Cs2Sn2PtS4 (Fmmm)

This crystal was derived from Cs2Pt3S4 (Fmmm) by replacing 66.7% of the Pt by Pd in an ordered pattern, then replacing Pd by Sn.

How was it computed?
Structure relaxed by r2SCAN in the program VASP. Relaxed separately: PBEsol (VASP).

Computing times, on virtual CPUs of a shared server
Method | k-points | One run
r2SCAN (VASP) | 7×7×7 | not given
r2SCAN (GPAW) | 7×7×7 | 17 min on 8 CPUs
PBEsol (VASP) | 7×7×7 | not given
SCAN (VASP) | 7×7×7 | not given
One run is the wall time to compute the 9-atom cell from scratch, at fixed geometry with those k-points, plus any analysis of its bands, orbitals and charges, which differs between methods.

The cell's proportions changed by 31% as it relaxed. A machine-learned potential finds that this structure, once disturbed, distorts and gains at least 101 meV per atom. The density of states is a broadened average over interpolated bands, and can be 20% or more from the value at the Fermi level itself. The formation energy's elemental references include the S8 molecule.

Where are the atoms?
data_Cs2Sn2PtS4
_symmetry_space_group_name_H-M 'Fmmm'
_symmetry_Int_Tables_number 69
_cell_length_a 5.942
_cell_length_b 13.698
_cell_length_c 14.716
_cell_angle_alpha 90
_cell_angle_beta 90
_cell_angle_gamma 90
loop_
_atom_site_label
_atom_site_fract_x
_atom_site_fract_y
_atom_site_fract_z
S1 0 0.1232 0.1102
Cs1 0 0 0.3389
Sn1 0.25 0.25 0
Pt1 0 0 0

What does the calculation predict?
Formation energy (eV/atom): r2SCAN gives −0.651, PBEsol gives −0.589
Volume per atom (Å³): r2SCAN gives 33.27, PBEsol gives 32.15
Density of states at E_F (states/eV per atom): r2SCAN gives 0.58, PBEsol gives 0.63

It has no band gap in r2SCAN, and the states at the Fermi level are mainly S p and Pt d. The machine-learned potential MACE-MPA-0 has no result, as it relaxes the crystal to another structure.